Relaxed structures from a DFT study of Al on Ba's site in BaTiO3 (R3m)

They can include metastable forms and reference structures, such as a clean host or a free molecule. Learned potentials proposed many of the starting structures, and made any amorphous part.

A periodic cell (1 Al, 11 Ba, 36 O and 12 Ti atoms, net moment 1 μB), relaxed in DD-RSH-CAM:
60
Lattice="-5.6797 6.5584 -4.6628 2.8399 8.198 4.6628 5.6797 6.5584 -4.6628" pbc="T T T"
Ba 0.035 9.882 -6.95
O 2.788 9.895 -7.005
O -2.914 9.76 -6.909
O 1.495 17.333 -6.864
O 1.435 12.31 -6.829
Ti 0.053 13.09 -5.878
Ti -2.727 8.253 -5.833
O -3.14 6.566 -4.654
Ba 0.006 6.546 -4.644
O 2.784 6.55 -4.62
O -1.504 8.939 -4.601
O 1.36 9.017 -4.551
O 4.216 9.073 -4.616
Ba -2.834 11.443 -4.626
Ba 2.882 11.465 -4.645
O 4.226 14.024 -4.552
Ba 0.034 16.403 -4.636
O -0.039 11.364 -4.534
O -1.437 13.955 -4.523
O 1.513 14.036 -4.545
O 2.88 16.471 -4.542
Ti 5.638 9.643 -3.565
Ti 2.914 14.756 -3.57
Ti 3.007 4.988 -3.51
Ti 0.138 9.811 -3.479
Ti -2.784 4.85 -3.402
Ba 0.222 12.999 -2.467
Ba -2.866 8.17 -2.359
Ba 0.026 3.225 -2.279
O 4.133 5.696 -2.287
O -1.449 5.781 -2.32
O 1.344 5.773 -2.257
Ba 2.864 8.184 -2.32
O 5.65 8.331 -2.298
O 1.391 10.603 -2.284
O 2.859 13.089 -2.255
Ba 5.751 13.09 -2.321
O -0.021 8.188 -2.24
O -1.479 10.732 -2.176
O 4.207 10.699 -2.235
O 1.342 15.592 -2.21
O 4.263 15.611 -2.221
O -2.782 13.273 -2.018
O -1.554 15.449 -2.05
Ti 0.035 6.472 -1.225
Ti -2.827 11.388 -1.167
Ti 2.999 11.535 -1.176
Ti 5.732 16.242 -1.175
Al -1.804 14.177 -0.789
O -0.06 5.028 -0.004
Ba 0.046 9.821 0.001
O 4.161 12.265 0.024
O -1.539 12.59 0.047
O 1.358 2.595 0.102
O 1.491 7.372 0.129
O 2.869 9.788 0.14
O 6.977 12.275 0.133
O 1.295 12.358 0.074
Ti 2.873 8.189 1.071
O 1.3 9.075 2.39

A periodic cell (1 Al, 11 Ba, 36 O and 12 Ti atoms, charge -1), relaxed in DD-RSH-CAM:
60
Lattice="-5.6797 6.5584 -4.6628 2.8399 8.198 4.6628 5.6797 6.5584 -4.6628" pbc="T T T"
Ba -0.089 9.874 -6.988
O 2.828 9.791 -6.906
O 1.464 12.278 -6.909
O 0.045 14.743 -6.857
O 1.422 17.205 -6.93
O -1.353 12.299 -6.833
Ti 0.042 13.117 -6.034
Ti 2.644 8.315 -5.894
Al 4.803 7.073 -4.994
O -2.795 6.507 -4.579
O 3.111 6.503 -4.553
Ba -0.049 6.56 -4.644
O 4.419 8.816 -4.583
O -1.34 9.02 -4.575
O 1.5 8.96 -4.613
O -4.22 9.111 -4.557
O 0.049 11.406 -4.561
Ba 2.839 11.501 -4.64
O 1.477 13.926 -4.576
O 4.303 13.905 -4.616
O 2.863 16.32 -4.574
O 1.456 18.769 -4.632
Ti -0.135 9.907 -3.506
Ti 5.821 9.878 -3.507
Ti 2.713 14.818 -3.543
Ti 2.746 4.879 -3.434
Ba -0.046 3.31 -2.321
O 2.821 3.309 -2.253
O 1.459 5.763 -2.278
Ba -2.849 8.214 -2.32
Ba 2.846 8.209 -2.323
O -1.358 10.608 -2.317
O -2.831 13.02 -2.264
Ba -0.04 13.134 -2.348
Ba 5.642 13.125 -2.321
O 1.466 15.536 -2.319
O -1.36 15.626 -2.286
O -1.36 5.76 -2.236
O 0.031 8.147 -2.23
O 1.464 10.664 -2.224
O 4.195 10.67 -2.206
O 2.841 13.059 -2.225
O 4.301 15.573 -2.238
Ti 2.786 11.494 -1.262
Ti -0.097 6.601 -1.206
Ti -0.174 16.365 -1.165
Ti -2.919 11.657 -1.107
Ba 2.835 4.964 0.019
Ba -0.028 9.835 -0.012
Ba 5.641 9.846 0.011
O -1.39 12.241 0.047
O -0.018 4.862 0.097
O 1.459 7.412 0.136
O 4.211 7.425 0.125
O 1.387 12.307 0.09
O 4.325 12.365 0.11
O 2.806 9.805 0.152
Ti -0.094 13.172 1.026
Ti 2.838 8.211 1.078
O 1.493 8.965 2.593

A periodic cell (12 Ba, 36 O and 12 Ti atoms), relaxed in DD-RSH-CAM:
60
Lattice="-5.6797 6.5584 -4.6628 2.8399 8.198 4.6628 5.6797 6.5584 -4.6628" pbc="T T T"
Ba -0.021 9.865 -6.978
O -2.813 9.778 -6.881
O 2.842 9.798 -6.894
O -1.369 12.317 -6.882
O 1.377 12.335 -6.873
O 0.002 14.723 -6.881
O 1.471 17.224 -6.886
Ti -0.029 13.133 -5.94
Ba 2.803 11.475 -4.667
O -2.834 6.527 -4.55
O 2.861 6.48 -4.555
Ba -0.026 6.584 -4.648
O -4.261 9.032 -4.577
O -1.359 9.029 -4.559
O 1.473 8.984 -4.619
O 0.011 11.425 -4.55
O 4.291 13.91 -4.615
O 1.474 18.807 -4.622
O 4.331 9.044 -4.55
O 1.468 13.963 -4.536
O 2.862 16.323 -4.548
Ti 5.666 9.849 -3.608
Ti 2.704 4.979 -3.514
Ti -0.114 9.902 -3.53
Ti 2.732 14.81 -3.535
O 1.466 5.697 -2.29
Ba -2.874 8.219 -2.325
Ba 2.814 8.204 -2.346
O -1.365 10.617 -2.29
Ba -0.04 13.12 -2.338
Ba 5.649 13.151 -2.317
O 1.433 15.571 -2.262
O -1.374 5.758 -2.214
O 0.021 8.123 -2.224
O 1.477 10.677 -2.226
O 4.23 10.684 -2.229
O -2.832 13.052 -2.218
O 2.849 13.072 -2.22
O -1.352 15.615 -2.203
O 4.305 15.586 -2.237
Ti 2.832 11.478 -1.287
Ti -0.128 6.624 -1.184
Ti -2.971 11.546 -1.186
Ti -0.055 16.427 -1.239
Ti 5.585 16.442 -1.237
Ba 2.815 4.953 0.013
Ba 5.635 9.848 -0.002
Ba -0.028 9.856 0.006
Ba 8.482 14.765 -0.013
O 0.02 4.865 0.113
O 1.458 7.395 0.098
O 4.22 7.408 0.12
O 2.831 9.804 0.105
O -1.371 12.319 0.109
O 1.375 12.333 0.111
O 4.308 12.304 0.112
Ti -0.014 13.127 1.044
Ti 2.769 8.23 1.065
Ba 2.795 11.482 2.324
O 1.426 9.015 2.41
